Relaxed structures: YPd6Sb

In YPd6Sb, every Pd atom was replaced by Cu, Zn or Pt. Each began in the structure of YPd6Sb, and the atoms and the lattice relaxed within its symmetry.

YPd6Sb (P4/mmm), relaxed in r2SCAN+SOC (our DFT code):
{"group": "P4/mmm", "cell": {"a": 5.704, "c": 4.095}, "sites": [["Pd", "2f", 0, 0.5, 0], ["Pd", "4k", 0.2526, 0.2526, 0.5], ["Sb", "1c", 0.5, 0.5, 0], ["Y", "1a", 0, 0, 0]]}

YPd6Sb (P4/mmm), relaxed in HSE06 (our DFT code):
{"group": "P4/mmm", "cell": {"a": 5.695, "c": 4.093}, "sites": [["Pd", "2f", 0, 0.5, 0], ["Pd", "4k", 0.253, 0.253, 0.5], ["Sb", "1c", 0.5, 0.5, 0], ["Y", "1a", 0, 0, 0]]}

YPd6Sb (P4/mmm), relaxed in HISS (our DFT code):
{"group": "P4/mmm", "cell": {"a": 5.689, "c": 4.092}, "sites": [["Pd", "2f", 0, 0.5, 0], ["Pd", "4k", 0.2534, 0.2534, 0.5], ["Sb", "1c", 0.5, 0.5, 0], ["Y", "1a", 0, 0, 0]]}

YCu6Sb (P4/mmm), unstable to distortion according to a learned potential, relaxed in PBEsol (our DFT code):
{"group": "P4/mmm", "cell": {"a": 5.5, "c": 3.944}, "sites": [["Cu", "2f", 0, 0.5, 0], ["Cu", "4k", 0.2569, 0.2569, 0.5], ["Sb", "1c", 0.5, 0.5, 0], ["Y", "1a", 0, 0, 0]]}

YCu6Sb (P4/mmm), unstable to distortion according to a learned potential, relaxed in optPBE-vdW (VASP):
{"group": "P4/mmm", "cell": {"a": 5.646, "c": 4.047}, "sites": [["Cu", "2f", 0, 0.5, 0], ["Cu", "4k", 0.2542, 0.2542, 0.5], ["Sb", "1c", 0.5, 0.5, 0], ["Y", "1a", 0, 0, 0]]}

YCu6Sb (P4/mmm), unstable to distortion according to a learned potential, relaxed in HSE06 (our DFT code):
{"group": "P4/mmm", "cell": {"a": 5.632, "c": 3.98}, "sites": [["Cu", "2f", 0, 0.5, 0], ["Cu", "4k", 0.2594, 0.2594, 0.5], ["Sb", "1c", 0.5, 0.5, 0], ["Y", "1a", 0, 0, 0]]}

YCu6Sb (P4/mmm), unstable to distortion according to a learned potential, relaxed in HISS (our DFT code):
{"group": "P4/mmm", "cell": {"a": 5.627, "c": 3.968}, "sites": [["Cu", "2f", 0, 0.5, 0], ["Cu", "4k", 0.2608, 0.2608, 0.5], ["Sb", "1c", 0.5, 0.5, 0], ["Y", "1a", 0, 0, 0]]}

YZn6Sb (P4/mmm), unstable to distortion according to a learned potential, relaxed in PBEsol (our DFT code):
{"group": "P4/mmm", "cell": {"a": 6.08, "c": 3.959}, "sites": [["Sb", "1c", 0.5, 0.5, 0], ["Y", "1a", 0, 0, 0], ["Zn", "2f", 0, 0.5, 0], ["Zn", "4k", 0.2491, 0.2491, 0.5]]}

YZn6Sb (P4/mmm), unstable to distortion according to a learned potential, relaxed in optPBE-vdW (VASP):
{"group": "P4/mmm", "cell": {"a": 6.254, "c": 4.076}, "sites": [["Sb", "1c", 0.5, 0.5, 0], ["Y", "1a", 0, 0, 0], ["Zn", "2f", 0, 0.5, 0], ["Zn", "4k", 0.2474, 0.2474, 0.5]]}

YZn6Sb (P4/mmm), unstable to distortion according to a learned potential, relaxed in HSE06 (our DFT code):
{"group": "P4/mmm", "cell": {"a": 6.241, "c": 3.997}, "sites": [["Sb", "1c", 0.5, 0.5, 0], ["Y", "1a", 0, 0, 0], ["Zn", "2f", 0, 0.5, 0], ["Zn", "4k", 0.2492, 0.2492, 0.5]]}

YZn6Sb (P4/mmm), unstable to distortion according to a learned potential, relaxed in HISS (our DFT code):
{"group": "P4/mmm", "cell": {"a": 6.231, "c": 3.974}, "sites": [["Sb", "1c", 0.5, 0.5, 0], ["Y", "1a", 0, 0, 0], ["Zn", "2f", 0, 0.5, 0], ["Zn", "4k", 0.2499, 0.2499, 0.5]]}

YPt6Sb (P4/mmm), relaxed in PBEsol (our DFT code):
{"group": "P4/mmm", "cell": {"a": 5.7, "c": 4.075}, "sites": [["Pt", "2f", 0, 0.5, 0], ["Pt", "4k", 0.2502, 0.2502, 0.5], ["Sb", "1c", 0.5, 0.5, 0], ["Y", "1a", 0, 0, 0]]}

YPt6Sb (P4/mmm), relaxed in optPBE-vdW (VASP):
{"group": "P4/mmm", "cell": {"a": 5.807, "c": 4.163}, "sites": [["Pt", "2f", 0, 0.5, 0], ["Pt", "4k", 0.2492, 0.2492, 0.5], ["Sb", "1c", 0.5, 0.5, 0], ["Y", "1a", 0, 0, 0]]}

YPt6Sb (P4/mmm), relaxed in r2SCAN+SOC (our DFT code):
{"group": "P4/mmm", "cell": {"a": 5.738, "c": 4.095}, "sites": [["Pt", "2f", 0, 0.5, 0], ["Pt", "4k", 0.2512, 0.2512, 0.5], ["Sb", "1c", 0.5, 0.5, 0], ["Y", "1a", 0, 0, 0]]}

YPt6Sb (P4/mmm), relaxed in HSE06 (our DFT code):
{"group": "P4/mmm", "cell": {"a": 5.712, "c": 4.095}, "sites": [["Pt", "2f", 0, 0.5, 0], ["Pt", "4k", 0.2509, 0.2509, 0.5], ["Sb", "1c", 0.5, 0.5, 0], ["Y", "1a", 0, 0, 0]]}

YPt6Sb (P4/mmm), relaxed in HISS (our DFT code):
{"group": "P4/mmm", "cell": {"a": 5.693, "c": 4.085}, "sites": [["Pt", "2f", 0, 0.5, 0], ["Pt", "4k", 0.2514, 0.2514, 0.5], ["Sb", "1c", 0.5, 0.5, 0], ["Y", "1a", 0, 0, 0]]}

YZn6Sb (P4/mmm), held on the lattice of YPd6Sb, relaxed in r2SCAN (our DFT code):
{"group": "P4/mmm", "cell": {"a": 5.703, "c": 4.096}, "sites": [["Sb", "1c", 0.5, 0.5, 0], ["Y", "1a", 0, 0, 0], ["Zn", "2f", 0, 0.5, 0], ["Zn", "4k", 0.245, 0.245, 0.5]]}

YZn6Sb (P4/mmm), held on the lattice of YPd6Sb, relaxed in PBEsol (our DFT code):
{"group": "P4/mmm", "cell": {"a": 5.661, "c": 4.051}, "sites": [["Sb", "1c", 0.5, 0.5, 0], ["Y", "1a", 0, 0, 0], ["Zn", "2f", 0, 0.5, 0], ["Zn", "4k", 0.2451, 0.2451, 0.5]]}

YZn6Sb (P4/mmm), held on the lattice of YPd6Sb, relaxed in optPBE-vdW (VASP):
{"group": "P4/mmm", "cell": {"a": 5.779, "c": 4.14}, "sites": [["Sb", "1c", 0.5, 0.5, 0], ["Y", "1a", 0, 0, 0], ["Zn", "2f", 0, 0.5, 0], ["Zn", "4k", 0.2443, 0.2443, 0.5]]}

YZn6Sb (P4/mmm), held on the lattice of YPd6Sb, relaxed in HSE06 (our DFT code):
{"group": "P4/mmm", "cell": {"a": 5.695, "c": 4.093}, "sites": [["Sb", "1c", 0.5, 0.5, 0], ["Y", "1a", 0, 0, 0], ["Zn", "2f", 0, 0.5, 0], ["Zn", "4k", 0.2446, 0.2446, 0.5]]}

YZn6Sb (P4/mmm), held on the lattice of YPd6Sb, relaxed in HISS (our DFT code):
{"group": "P4/mmm", "cell": {"a": 5.689, "c": 4.092}, "sites": [["Sb", "1c", 0.5, 0.5, 0], ["Y", "1a", 0, 0, 0], ["Zn", "2f", 0, 0.5, 0], ["Zn", "4k", 0.2447, 0.2447, 0.5]]}
